Computed properties of Sc3AlSe6 (Cm)

Sc3AlSe6 was modelled from Ga3AlO6 (Cm; itself made from Ga2O3 by substitution) by replacing Ga by Sc, then replacing O by Se.

How was it computed?
The geometry is from PBE (GPAW, 800 eV cutoff) under symmetry constraints. Single-point runs followed with revTPSS (VASP) and PBEsol (VASP). Values from the machine-learned potential MACE-MPA-0 follow a separate relaxation.

Computing times, on virtual CPUs of a shared server
Method | k-points | One run
PBE (GPAW) | 7×4×7 | 29 min on 8 CPUs
PBEsol (VASP) | 7×4×7 | not given
revTPSS (VASP) | 7×4×7 | not given
MACE-MPA-0 | n/a | under 1 s on 1 CPU
One run is the wall time to compute the 10-atom cell from scratch, at fixed geometry with those k-points, plus any analysis of its bands, orbitals and charges, which differs between methods.

Where are the atoms?
Monoclinic, Cm (No. 8), with a = 14.048 Å, b = 3.865 Å, c = 9.083 Å, β = 105.5°
Se 2a (0.5219, 0, 0.809), 2a (0.4869, 0, 0.192), 2a (0.8491, 0, 0.464), 2a (0.1368, 0, 0.520), 2a (0.2079, 0, 0.146), 2a (0.7956, 0, 0.853)
Al 2a (0.6611, 0, 0.355)
Sc 2a (0.3368, 0, 0.657), 2a (0.8572, 0, 0.170), 2a (0.1467, 0, 0.835)

Sc has 6 Se at 2.58 to 2.83 Å; Al has 6 Se at 2.50 to 2.90 Å.

What is known of its stability?
At 0 K, MACE-MPA-0 finds no imaginary vibration in a supercell of 80 atoms.

What does the calculation predict?
Property | Method and value
Band gap (eV) | PBE gives 0.84, revTPSS gives 0.93, PBEsol gives 0.78
Formation energy (eV/atom) | PBE gives −1.419, MACE-MPA-0 gives −1.429
Volume per atom (Å³) | PBE gives 23.76, MACE-MPA-0 gives 23.76
Bulk modulus (GPa) | MACE-MPA-0 gives 44
Harmonic-mean electron mass (m_e) | PBEsol gives 0.493

In PBE the gap is indirect; the valence edge is mainly Se p; the conduction edge is mainly Sc d. Local-orbital LDA in the program CP2K disagrees on the volume per atom, giving 22.04 Å³.